Relaxed structures: LiAg

The outermost plane of Li on both faces of a (110) film of LiAg was replaced by Ti, Zr or Hf. The film has 12 atoms in its cell. They relaxed, at the in-plane lattice that an earlier step gave it.

A (110) film of LiAg, about 13 Å thick, relaxed in PBE (GPAW):
12
Lattice="3.1764 0 0 0 4.4921 0 0 0 24.2026" pbc="T T F"
Li 0 2.246 6.299
Ag 1.588 0 6.651
Ag 1.588 2.246 8.633
Li 0 0 8.797
Li 0 2.246 10.909
Ag 1.588 0 11.039
Ag 1.588 2.246 13.163
Li 0 0 13.294
Li 0 2.246 15.406
Ag 1.588 0 15.57
Ag 1.588 2.246 17.552
Li 0 0 17.904

A (110) film of LiAg, about 13 Å thick, with Ti for the outermost Li, spin-polarized, relaxed in PBE (GPAW):
12
Lattice="3.1764 0 0 0 4.4921 0 0 0 24.5577" pbc="T T F"
Ag 1.588 0 6.646
Ti 0 2.246 6.554
Li 0 0 8.862
Ag 1.588 2.246 8.883
Ag 1.588 0 11.118
Li 0 2.246 11.191
Li 0 0 13.367
Ag 1.588 2.246 13.44
Ag 1.588 0 15.675
Li 0 2.246 15.695
Ag 1.588 2.246 17.912
Ti 0 0 18.004

A (110) film of LiAg, about 13 Å thick, with Zr for the outermost Li, relaxed in PBE (GPAW):
12
Lattice="3.1764 0 0 0 4.4921 0 0 0 24.5577" pbc="T T F"
Zr 0 2.246 6.272
Ag 1.588 0 6.758
Ag 1.588 2.246 8.804
Li 0 0 8.948
Li 0 2.246 11.125
Ag 1.588 0 11.174
Li 0 0 13.433
Ag 1.588 2.246 13.384
Li 0 2.246 15.61
Ag 1.588 0 15.754
Ag 1.588 2.246 17.799
Zr 0 0 18.285

A (110) film of LiAg, about 13 Å thick, with Hf for the outermost Li, relaxed in PBE (GPAW):
12
Lattice="3.1764 0 0 0 4.4921 0 0 0 24.5577" pbc="T T F"
Hf 0 2.246 6.392
Ag 1.588 0 6.62
Li 0 0 8.877
Ag 1.588 2.246 8.858
Ag 1.588 0 11.119
Li 0 2.246 11.182
Li 0 0 13.375
Ag 1.588 2.246 13.438
Ag 1.588 0 15.7
Li 0 2.246 15.68
Ag 1.588 2.246 17.938
Hf 0 0 18.166
